Tetragonal LiAlSnS4 from first principles

LiAlSnS4 was built from AgAlSnSe4 (I-4) by replacing Se by S, then replacing Ag by Li.

Method
We optimised the atoms and lattice with plane-wave HSE06, keeping the symmetry. For comparison we relaxed it with r2SCAN, r2SCAN+SOC and the machine-learned potential SevenNet-l3i5.

Computing times, on virtual CPUs of a shared Intel Xeon server
Method | k-points | One run
HSE06 | 3×3×3 | 2 min on 1 CPU
r2SCAN | 6×6×6 | 2.2 min on 1 CPU
r2SCAN+SOC | 6×6×6 | 1.9 min on 2 CPUs
HISS | 3×3×3 | 1.8 min on 1 CPU
SevenNet-l3i5 | n/a | 1.2 s on 1 CPU
One run is the wall time to compute the 7-atom cell from scratch, at fixed geometry with those k-points, plus any analysis of its bands, orbitals and charges, which differs between methods. Semilocal runs correct the energies, forces and stresses of HSE06 and HISS for a coarse k-mesh, and a single run's time leaves them out.

The formation energy's elemental references include the S8 molecule. The HSE06 k-mesh is coarse, which can put its gap about 0.05 eV off.

Structure
The crystal is tetragonal (I-4). Its primitive cell in POSCAR format:
LiAlSnS4
1.0
-2.8563 2.8563 5.0452
2.8563 -2.8563 5.0452
2.8563 2.8563 -5.0452
Al S Li Sn
1 4 1 1
Direct
0.25 0.75 0.5
0.1311 0.6211 0.0218
0.3789 0.4006 0.5099
0.5994 0.1093 0.9782
0.8907 0.8689 0.4901
0 0 0
0.5 0.5 0

Li has 4 S at 2.47 Å; Al has 4 S at 2.25 Å; Sn has 4 S at 2.40 Å.

Stability
At 0 K, HSE06 finds no imaginary vibration at the zone centre.

Properties
Property | Method and value
Band gap (eV) | HSE06 gives 3.66, r2SCAN gives 2.96, r2SCAN+SOC gives 2.96
Formation energy (eV/atom) | HSE06 gives −0.978, r2SCAN gives −1.040, r2SCAN+SOC gives −1.039, SevenNet-l3i5 gives −0.877
Volume per atom (Å³) | HSE06 gives 23.52, r2SCAN gives 23.38, r2SCAN+SOC gives 23.37, SevenNet-l3i5 gives 24.03
Bulk modulus (GPa) | SevenNet-l3i5 gives 25
Harmonic-mean electron mass (m_e) | r2SCAN gives 0.508
Shear modulus (GPa) | SevenNet-l3i5 gives 14
Debye temperature from elasticity (K) | SevenNet-l3i5 gives 260

In HSE06 the gap is indirect.